Crystal record: Na2LaTlBr6 (R3)

This crystal was modelled from Na2LaTlI6 (R3) by replacing I by Br.

The geometry is from r2SCAN (our DFT code, 500 eV cutoff) under symmetry constraints. Single-point runs followed with G0W0@HSE06 (VASP).

Computing times, on virtual CPUs of a shared AMD EPYC server
Method | k-points | One run
r2SCAN (our DFT code) | 4×4×4 | 40 s on 1 CPU
DD-RSH-CAM (VASP) | 2×2×2 | not given
HSE06 (VASP) | 2×2×2 | not given
G0W0@HSE06 (VASP) | 2×2×2 | not given
evGW0@r2SCAN (VASP) | 2×2×2 | not given
One run is the wall time to compute the 10-atom cell from scratch, at fixed geometry with those k-points, plus any analysis of its bands, orbitals and charges, which differs between methods. One run of DD-RSH-CAM (VASP) leaves out the run for its permittivity. Semilocal runs correct the energies, forces and stresses of HSE06 (VASP) for a coarse k-mesh, and a single run's time leaves them out.

The G0W0@HSE06 gap is rough, as its basis and k-mesh aren't fully converged. Spin-orbit coupling is left out of the properties listed below, though the crystal holds Tl. The formation energy's elemental references include the Br2 molecule.

The crystal is trigonal (R3). Its primitive cell in JSON:
{"lattice_angstrom": [[3.8204, 2.2057, 6.8853], [-3.8204, 2.2057, 6.8853], [0.0, -4.4115, 6.8853]], "species": ["Na", "Na", "Br", "Br", "Br", "Br", "Br", "Br", "La", "Tl"], "fractional": [[0.0018, 0.0018, 0.0018], [0.5134, 0.5134, 0.5134], [0.5957, 0.9155, 0.2379], [0.9155, 0.2379, 0.5957], [0.2379, 0.5957, 0.9155], [0.3569, 0.152, 0.7284], [0.152, 0.7284, 0.3569], [0.7284, 0.3569, 0.152], [0.318, 0.318, 0.318], [0.8012, 0.8012, 0.8012]]}

Method | Band gap (eV) | Formation energy (eV/atom) | Volume per atom (Å³) | Mean static permittivity
r2SCAN | 3.82 | −1.920 | 34.81 | 8.0
G0W0@HSE06 | 6.49 | n/a | n/a | n/a

In r2SCAN the valence edge is mainly Br p and Tl s; the conduction edge is mainly La f. The self-consistent evGW0@r2SCAN in the program VASP gives a band gap of 6.54 eV. LDA in the program VASP disagrees on the volume per atom, giving 31.53 Å³. Local-orbital LDA in the program CP2K disagrees on the volume per atom, giving 31.99 Å³. LAK in the program VASP has no result, as its relaxation didn't settle in 14 steps.

At 0 K, r2SCAN finds no imaginary vibration at the zone centre.